Relaxed structures: InAlO2

In InAlO2, one In atom in 8 was replaced by Cd, Pt or Pb. All runs used one cell of 32 atoms, in which the atoms and the lattice relaxed.

Cd substituting for In in InAlO2 (P63/mmc), 1 in 8, relaxed in PBEsol (Quantum ESPRESSO):
{"group": "P-6m2", "cell": {"a": 5.796, "c": 12.893}, "sites": [["Al", "2i", "2/3", "1/3", 0.2488], ["Al", "6n", 0.1662, 0.3323, 0.2492], ["Cd", "1b", 0, 0, 0.5], ["In", "1c", "1/3", "2/3", 0], ["In", "3j", 0.3334, 0.1667, 0], ["In", "3k", 0.5, 0, 0.5], ["O", "2g", 0, 0, 0.3204], ["O", "2h", "1/3", "2/3", 0.1736], ["O", "6n", 0.3349, 0.1675, 0.1727], ["O", "6n", 0.5001, 0.0003, 0.3233]]}

Pt substituting for In in InAlO2 (P63/mmc), 1 in 8, spin-polarized, relaxed in PBEsol (Quantum ESPRESSO):
{"group": "P-6m2", "cell": {"a": 5.772, "c": 12.779}, "sites": [["Al", "2i", "2/3", "1/3", 0.251], ["Al", "6n", 0.1676, 0.3352, 0.2523], ["In", "1c", "1/3", "2/3", 0], ["In", "3j", 0.3327, 0.1664, 0], ["In", "3k", 0.5001, 0.0001, 0.5], ["O", "2g", 0, 0, 0.3354], ["O", "2h", "1/3", "2/3", 0.1746], ["O", "6n", 0.0001, 0.5001, 0.3248], ["O", "6n", 0.3284, 0.1642, 0.1767], ["Pt", "1b", 0, 0, 0.5]]}

Pb substituting for In in InAlO2 (P63/mmc), 1 in 8, relaxed in PBEsol (Quantum ESPRESSO):
{"group": "P-6m2", "cell": {"a": 5.834, "c": 12.937}, "sites": [["Al", "2i", "2/3", "1/3", 0.2491], ["Al", "6n", 0.1666, 0.3333, 0.2481], ["In", "1c", "1/3", "2/3", 0], ["In", "3j", 0.3337, 0.1668, 0], ["In", "3k", 0.0001, 0.5001, 0.5], ["O", "2g", 0, 0, 0.3181], ["O", "2h", "1/3", "2/3", 0.1747], ["O", "6n", 0, 0.5, 0.3239], ["O", "6n", 0.3358, 0.1679, 0.1738], ["Pb", "1b", 0, 0, 0.5]]}
